W2Ru3IrCo2 (Pmm2)

This crystal was modelled from Ta2Ru3IrCo2 (Pmm2; itself made from TaCo3 by substitution) by replacing Ta by W.

Structure relaxed by r2SCAN in the program VASP. Relaxed separately: PBEsol (VASP) and the machine-learned potential SevenNet-0.

Computing times, on virtual CPUs of a shared Intel Xeon server
Method | k-points | One run
r2SCAN (VASP) | 10×10×5 | not given
r2SCAN (GPAW) | 10×10×5 | 8 min on 8 CPUs
PBEsol (VASP) | 10×10×5 | not given
OFR2 (VASP) | 10×10×5 | not given
SevenNet-0 | n/a | under 1 s on 1 CPU
One run is the wall time to compute the 8-atom cell from scratch, at fixed geometry with those k-points, plus any analysis of its bands, orbitals and charges, which differs between methods.

The properties listed below are for a state with no moment on Co. The density of states is a broadened average over interpolated bands, and can be 20% or more from the value at the Fermi level itself.

The crystal is orthorhombic (Pmm2). Its primitive cell in POSCAR format:
W2Ru3IrCo2
1.0
3.783 0 0
0 3.7663 0
0 0 7.4855
Co Ru W Ir
2 3 2 1
Direct
0 0.5 0.2432
0.5 0.5 0.0036
0.5 0 0.2437
0 0.5 0.7584
0.5 0.5 0.4939
0 0 0.008
0 0 0.4919
0.5 0 0.7574

Formation energy (eV/atom): r2SCAN gives −0.019, PBEsol gives −0.099, SevenNet-0 gives −0.104
Volume per atom (Å³): r2SCAN gives 13.33, PBEsol gives 13.14, SevenNet-0 gives 13.80
Bulk modulus (GPa): SevenNet-0 gives 272
Density of states at E_F (states/eV per atom): r2SCAN gives 0.66, PBEsol gives 0.73

It has no band gap in r2SCAN, and the states at the Fermi level are mainly Ru d and Co d.

At 0 K, SevenNet-0 finds no imaginary vibration in a supercell of 32 atoms.